Relaxed structures: HgO

In HgO, every O atom was replaced by S or Se. Each began in the structure of HgO, and the atoms and the lattice relaxed within its symmetry.

HgO (Pnma), relaxed in HSE06+D3 (VASP):
{"group": "Pnma", "cell": {"a": 6.651, "b": 5.715, "c": 3.625}, "sites": [["Hg", "4c", 0.1159, 0.75, 0.7557], ["O", "4c", 0.1366, 0.25, 0.9286]]}

HgO (Pnma), relaxed in rev-vdW-DF2 (VASP):
{"group": "Pnma", "cell": {"a": 6.725, "b": 5.519, "c": 3.591}, "sites": [["Hg", "4c", 0.1154, 0.75, 0.7526], ["O", "4c", 0.1362, 0.25, 0.9108]]}

HgO (Pnma), relaxed in r2SCAN+rVV10 (VASP):
{"group": "Pnma", "cell": {"a": 6.691, "b": 5.466, "c": 3.521}, "sites": [["Hg", "4c", 0.1156, 0.75, 0.7517], ["O", "4c", 0.1356, 0.25, 0.9068]]}

HgS (Pnma), relaxed in HSE06+D3 (VASP):
{"group": "Pnma", "cell": {"a": 7.238, "b": 6.571, "c": 4.393}, "sites": [["Hg", "4c", 0.108, 0.75, 0.7621], ["S", "4c", 0.1487, 0.25, 0.906]]}

HgS (Pnma), relaxed in rev-vdW-DF2 (VASP):
{"group": "Pnma", "cell": {"a": 7.298, "b": 6.36, "c": 4.27}, "sites": [["Hg", "4c", 0.1111, 0.75, 0.7582], ["S", "4c", 0.1436, 0.25, 0.8829]]}

HgS (Pnma), relaxed in r2SCAN+rVV10 (VASP):
{"group": "Pnma", "cell": {"a": 7.249, "b": 6.376, "c": 4.255}, "sites": [["Hg", "4c", 0.1078, 0.75, 0.7577], ["S", "4c", 0.1466, 0.25, 0.8869]]}

HgSe (Pnma), unstable to distortion according to a learned potential, relaxed in HSE06+D3 (VASP):
{"group": "Pnma", "cell": {"a": 7.456, "b": 6.718, "c": 4.593}, "sites": [["Hg", "4c", 0.1072, 0.75, 0.7628], ["Se", "4c", 0.1504, 0.25, 0.8924]]}

HgSe (Pnma), unstable to distortion according to a learned potential, relaxed in rev-vdW-DF2 (VASP):
{"group": "Pnma", "cell": {"a": 7.599, "b": 6.485, "c": 4.406}, "sites": [["Hg", "4c", 0.113, 0.75, 0.7564], ["Se", "4c", 0.1408, 0.25, 0.8636]]}

HgSe (Pnma), unstable to distortion according to a learned potential, relaxed in r2SCAN+rVV10 (VASP):
{"group": "Pnma", "cell": {"a": 7.497, "b": 6.559, "c": 4.435}, "sites": [["Hg", "4c", 0.1077, 0.75, 0.7567], ["Se", "4c", 0.1463, 0.25, 0.8735]]}
